Relaxed structures: CaVO2

In CaVO2, every V atom was replaced by Nb or Ta. Each began in the structure of CaVO2, and the atoms and the lattice relaxed within its symmetry.

CaVO2 (C2/m), spin-polarized, relaxed in PBEsol (VASP):
{"group": "C2/m", "cell": {"a": 5.416, "b": 3.228, "c": 5.398, "beta": 110.29}, "sites": [["Ca", "2a", 0, 0, 0], ["O", "4i", 0.2372, 0, 0.7179], ["V", "2d", 0, 0.5, 0.5]]}

CaNbO2 (started in R-3m), unstable to distortion according to a learned potential, relaxed in r2SCAN (GPAW):
{"group": "C2/m", "cell": {"a": 5.328, "b": 3.085, "c": 6.02, "beta": 107.26}, "sites": [["Ca", "2a", 0, 0, 0], ["Nb", "2d", 0, 0.5, 0.5], ["O", "4i", 0.2494, 0.5, 0.2482]]}

CaTaO2 (C2/m), unstable to distortion according to a learned potential, relaxed in PBEsol (VASP):
{"group": "C2/m", "cell": {"a": 5.237, "b": 3.059, "c": 6.012, "beta": 107.33}, "sites": [["Ca", "2a", 0, 0, 0], ["O", "4i", 0.2497, 0, 0.7501], ["Ta", "2d", 0, 0.5, 0.5]]}

CaTaO2 (C2/m), held on the lattice of CaVO2, relaxed in PBEsol (VASP):
{"group": "C2/m", "cell": {"a": 5.416, "b": 3.228, "c": 5.398, "beta": 110.29}, "sites": [["Ca", "2a", 0, 0, 0], ["O", "4i", 0.2444, 0, 0.7367], ["Ta", "2d", 0, 0.5, 0.5]]}
